Relaxed structures: BiAs3Se6

Films of BiAs3Se6 were cut with (010) or (100) faces. Each has the bulk's composition, and bare surfaces. Indices refer to the conventional cell of the ordered crystal (P21/m). The in-plane lattice was held at the bulk's, and all atoms relaxed.

The (010) surface of BiAs3Se6 (P21/m), 7.7 Å film, relaxed in PBEsol:
40
Lattice="11.7848 -0.0026 0 -3.8924 10.9428 0 0 0 18.7479" pbc="T T F"
Se 2.798 2.757 6.149
Se 2.813 6.311 6.147
Se 3.451 10.582 6.06
Se 10.79 1.299 6.16
As 9.916 3.546 6.572
Se -0.155 8.201 6.629
Se 8.247 6.218 6.812
Bi 5.38 2.017 6.858
As 5.818 6.425 6.935
As -1.188 10.321 7.07
As 9.11 0.379 7.631
Bi 2.541 8.53 7.729
As 2.718 4.505 7.788
Se 8.158 2.677 8.066
Se -0.413 4.495 8.271
Se 5.453 8.193 8.423
Se 5.234 4.431 8.461
As -2.08 7.25 8.517
Se -2.958 9.568 8.525
Se 4.453 0.182 8.658
Se 3.439 10.759 10.09
Se 10.851 1.373 10.223
As 9.973 3.691 10.231
Se 2.439 2.748 10.325
Se 2.658 6.509 10.287
Se 8.306 6.446 10.477
Se -0.265 8.263 10.682
Bi 5.351 2.411 11.019
As 5.175 6.435 10.96
As -1.218 10.561 11.117
As 9.081 0.619 11.677
As 2.074 4.515 11.813
Se -0.354 4.722 11.936
Bi 2.513 8.923 11.89
Se 8.047 2.739 12.119
As -2.024 7.394 12.176
Se 5.08 4.629 12.601
Se 5.095 8.183 12.599
Se -2.898 9.642 12.588
Se 4.442 0.358 12.688

The (100) surface of BiAs3Se6 (P21/m), 21.9 Å film, relaxed in PBEsol:
40
Lattice="3.8299 0 0 0 11.7848 0 0 0 33.4835" pbc="T T F"
Se 2.872 8.141 6.766
Se 2.872 2.574 6.887
As 2.872 4.946 6.959
As 0.957 9.532 7.571
Se 0.957 5.226 8.567
Se 2.872 11.603 8.589
Bi 0.957 2.288 9.149
Se 0.957 8.683 9.878
As 2.872 10.324 10.603
Se 2.872 3.523 10.98
Se 0.957 0.43 11.532
As 0.957 5.435 12.047
Se 2.872 7.021 12.747
Bi 2.872 1.557 13.292
Se 2.872 10.449 13.932
Se 0.957 4.117 14.099
As 2.872 5.865 15.171
As 0.957 10.601 15.617
Se 0.957 1.262 15.672
Se 0.957 7.415 16.009
Se 2.872 4.484 17.474
Se 2.872 10.638 17.812
As 2.872 1.299 17.866
As 0.957 6.035 18.312
Se 2.872 7.782 19.384
Se 0.957 1.451 19.551
Bi 0.957 10.343 20.192
Se 0.957 4.879 20.737
As 2.872 6.465 21.436
Se 2.872 11.47 21.952
Se 0.957 8.377 22.504
As 0.957 1.575 22.881
Se 2.872 3.217 23.605
Bi 2.872 9.612 24.335
Se 0.957 0.297 24.895
Se 2.872 6.674 24.917
As 2.872 2.368 25.913
As 0.957 6.954 26.524
Se 0.957 9.326 26.596
Se 0.957 3.758 26.718
